Relaxed structures: ScAg

In ScAg, every Ag atom was replaced by Mg or Cd. Each began in the structure of ScAg, and the atoms and the lattice relaxed within its symmetry.

ScCd (Pm-3m), relaxed in LDA (VASP):
{"group": "Pm-3m", "cell": {"a": 3.441}, "sites": [["Cd", "1a", 0, 0, 0], ["Sc", "1b", 0.5, 0.5, 0.5]]}

ScMg (Pm-3m), held on the lattice of ScAg, relaxed in LDA (VASP):
{"group": "Pm-3m", "cell": {"a": 3.341}, "sites": [["Mg", "1a", 0, 0, 0], ["Sc", "1b", 0.5, 0.5, 0.5]]}

ScMg (Pm-3m), held on the lattice of ScAg, relaxed in r2SCAN (our DFT code):
{"group": "Pm-3m", "cell": {"a": 3.414}, "sites": [["Mg", "1a", 0, 0, 0], ["Sc", "1b", 0.5, 0.5, 0.5]]}
